Relaxed structures: Mo2SSe2Te

The amount of As in Mo2SSe2Te was varied, by putting it in place of one Se atom (site 1 of 2) in cells of 24 and 12 atoms. In each cell the atoms and the lattice relaxed.

Mo2SSe2Te (P3m1), relaxed in PBE+D3(BJ) (GPAW):
{"group": "P3m1", "cell": {"a": 3.293, "c": 12.796}, "sites": [["Mo", "1a", 0, 0, 0.2629], ["Mo", "1c", "2/3", "1/3", 0.7391], ["S", "1a", 0, 0, 0.6214], ["Se", "1a", 0, 0, 0.8705], ["Se", "1c", "2/3", "1/3", 0.3921], ["Te", "1c", "2/3", "1/3", 0.1139]]}

As substituting for Se (site 1 of 2) in Mo2SSe2Te (P3m1), 12.5% As, relaxed in PBE+D3(BJ) (GPAW):
{"group": "P3m1", "cell": {"a": 6.587, "c": 12.663}, "sites": [["As", "1a", 0, 0, 0.3962], ["Mo", "1a", 0, 0, 0.7377], ["Mo", "1c", "2/3", "1/3", 0.2661], ["Mo", "3d", 0.0002, 0.5001, 0.7364], ["Mo", "3d", 0.1661, 0.3322, 0.2656], ["S", "1c", "2/3", "1/3", 0.6182], ["S", "3d", 0.1655, 0.3309, 0.6182], ["Se", "1c", "2/3", "1/3", 0.8694], ["Se", "3d", 0.0006, 0.5003, 0.395], ["Se", "3d", 0.1671, 0.3341, 0.8698], ["Te", "1a", 0, 0, 0.1148], ["Te", "3d", 0.5004, 0.0008, 0.1142]]}

As substituting for Se (site 1 of 2) in Mo2SSe2Te (P3m1), 25% As, relaxed in PBE+D3(BJ) (GPAW):
12
Lattice="3.2686 0 0 -1.6343 2.8307 0 0 0 25.621" pbc="T T T"
Te 1.634 0.944 1.472
Mo 0 0 3.421
As 1.634 0.944 5.151
S 0 0 7.92
Mo 1.634 0.944 9.436
Se 0 0 11.126
Te 1.634 0.944 14.24
Mo 0 0 16.157
Se 1.634 0.944 17.82
S 0 0 20.755
Mo 1.634 0.944 22.269
Se 0 0 23.958
